Computed properties of Li2SrCaAs2 (P-3m1)

Li2SrCaAs2 was built from Li2SrCaSb2 (P-3m1) by replacing Sb by As.

Method
Structure relaxed by HSE06 in the program VASP. Also run on that structure: G0W0@PBEsol (VASP). Relaxed separately: r2SCAN (VASP).

Computing times, on virtual CPUs of a shared AMD EPYC server
Method | k-points | One run
HSE06 (VASP) | 5×5×3 | 6.2 min on 8 CPUs
r2SCAN (VASP) | 7×7×4 | 3.7 min on 1 CPU
TASK (VASP) | 7×7×4 | 2.4 min on 1 CPU
PBE0 (VASP) | 4×4×2 | 2.7 min on 2 CPUs
G0W0@PBEsol (VASP) | 4×4×2 | 6.4 min on 12 CPUs
QSGW (VASP) | 3×3×1 | 9.6 min on 8 CPUs
One run is the wall time to compute the 6-atom cell from scratch, at fixed geometry with those k-points, plus any analysis of its bands, orbitals and charges, which differs between methods. Semilocal runs correct the energies, forces and stresses of HSE06 (VASP) for a coarse k-mesh, and a single run's time leaves them out.

A machine-learned potential finds that this structure, once disturbed, distorts and gains at least 7 meV per atom. The G0W0@PBEsol gap is rough, as its basis and k-mesh aren't fully converged.

Structure
The crystal is trigonal (P-3m1). Its primitive cell in JSON:
{"lattice_angstrom": [[4.4287, 0.0, 0.0], [-2.2144, 3.8354, 0.0], [0.0, 0.0, 7.8024]], "species": ["Li", "Li", "Ca", "Sr", "As", "As"], "fractional": [[0.3333, 0.6667, 0.2835], [0.6667, 0.3333, 0.7165], [0.0, 0.0, 0.5], [0.0, 0.0, 0.0], [0.3333, 0.6667, 0.7346], [0.6667, 0.3333, 0.2654]]}

Properties
Property | Method and value
Band gap (eV) | HSE06 gives 1.70, G0W0@PBEsol gives 1.87, r2SCAN gives 1.39
Formation energy (eV/atom) | HSE06 gives −1.161, r2SCAN gives −1.223
Volume per atom (Å³) | HSE06 gives 22.09, r2SCAN gives 22.06
Harmonic-mean electron mass (m_e) | r2SCAN gives 0.455

In HSE06 the gap is indirect; the valence edge is mainly As p. QSGW tends to overestimate gaps. The self-consistent QSGW in the program VASP gives a band gap of 2.20 eV. PBEsol in the program VASP disagrees on the band gap, giving 0.82 eV. PBE0 typically makes a semiconductor's gap 0.5 eV too wide. The hybrid PBE0 in the program VASP disagrees on the band gap, giving 2.35 eV.

Stability
At 0 K, PBEsol in the program VASP finds no imaginary vibration at the zone centre.